Relaxed structures: Ba2Ta2O7

One point defect at a time was put into Ba2Ta2O7: Ba vacancy (4-fold site); Cu interstitial. The perfect cell has 44 atoms. Its lattice was held, and the atoms relaxed.

Ba2Ta2O7 (Imma), relaxed in PBE (VASP):
{"group": "Imma", "cell": {"a": 7.696, "b": 10.782, "c": 8.025}, "sites": [["Ba", "4a", 0, 0, 0], ["Ba", "4d", 0.25, 0.25, 0.75], ["O", "4e", 0, 0.25, 0.1652], ["O", "8h", 0, 0.0909, 0.7109], ["O", "16j", 0.1898, 0.1186, 0.4182], ["Ta", "4b", 0, 0, 0.5], ["Ta", "4c", 0.25, 0.25, 0.25]]}

A neutral Ba vacancy (4-fold site) in Ba2Ta2O7 (Imma), 44-atom cell, relaxed in PBE (VASP):
43
Lattice="7.6959 0 0 0 0 -8.0246 0 10.7824 0" pbc="T T T"
Ba 0.11 0.15 -8.004
Ba 0.111 5.245 -7.999
O 2.405 6.674 -7.393
O 5.324 6.675 -7.389
O 2.402 9.502 -7.391
O 5.326 9.495 -7.39
O 0.003 8.086 -6.698
O 3.923 0.944 -6.384
O 3.913 4.441 -6.388
Ta 5.839 8.088 -6.066
Ba 5.777 2.694 -5.963
Ta 1.983 8.086 -5.998
O 7.639 0.943 -5.672
O 7.646 4.442 -5.668
O 3.833 8.086 -5.367
O 1.437 6.671 -4.681
O 6.215 6.685 -4.657
O 1.438 9.502 -4.679
O 6.214 9.485 -4.657
Ba 3.727 0.121 -4.056
Ba 3.728 5.272 -4.063
Ta 7.659 5.398 -4.021
Ta 7.661 10.774 -4.022
O 6.211 1.275 -3.362
O 6.211 4.116 -3.363
O 1.386 1.242 -3.276
O 1.389 4.146 -3.277
O 3.834 2.694 -2.727
O 7.688 6.37 -2.279
O 7.685 9.799 -2.28
Ba 5.775 8.086 -2.086
Ta 1.972 2.697 -2.048
Ta 5.819 2.695 -1.999
Ba 1.925 8.087 -1.915
O 3.864 6.374 -1.752
O 3.867 9.796 -1.747
O 7.688 2.695 -1.33
O 2.458 1.248 -0.752
O 2.455 4.141 -0.751
O 5.321 1.272 -0.696
O 5.322 4.121 -0.696
Ta 3.868 0.002 -0.012
Ta 3.872 5.39 -0.013

A neutral Cu interstitial in Ba2Ta2O7 (Imma), 44-atom cell, relaxed in PBE (VASP):
{"group": "Pmm2", "cell": {"a": 7.696, "b": 10.782, "c": 8.025}, "sites": [["Ba", "2e", 0.2473, 0, 0.2439], ["Ba", "2f", 0.2422, 0.5, 0.7002], ["Ba", "2g", 0, 0.2595, 0.0009], ["Ba", "2h", 0.5, 0.2453, 0.5076], ["Cu", "1d", 0.5, 0.5, 0.9729], ["O", "1a", 0, 0, 0.8361], ["O", "1b", 0, 0.5, 0.1692], ["O", "1c", 0.5, 0, 0.6662], ["O", "1d", 0.5, 0.5, 0.352], ["O", "2g", 0, 0.1593, 0.2853], ["O", "2g", 0, 0.3394, 0.7092], ["O", "2h", 0.5, 0.1575, 0.2168], ["O", "2h", 0.5, 0.3481, 0.7987], ["O", "4i", 0.1888, 0.3676, 0.4209], ["O", "4i", 0.1904, 0.1306, 0.5795], ["O", "4i", 0.3104, 0.131, 0.921], ["O", "4i", 0.311, 0.3662, 0.0902], ["Ta", "2e", 0.2472, 0, 0.7472], ["Ta", "2f", 0.2504, 0.5, 0.2524], ["Ta", "2g", 0, 0.247, 0.4974], ["Ta", "2h", 0.5, 0.2403, 0.0025]]}
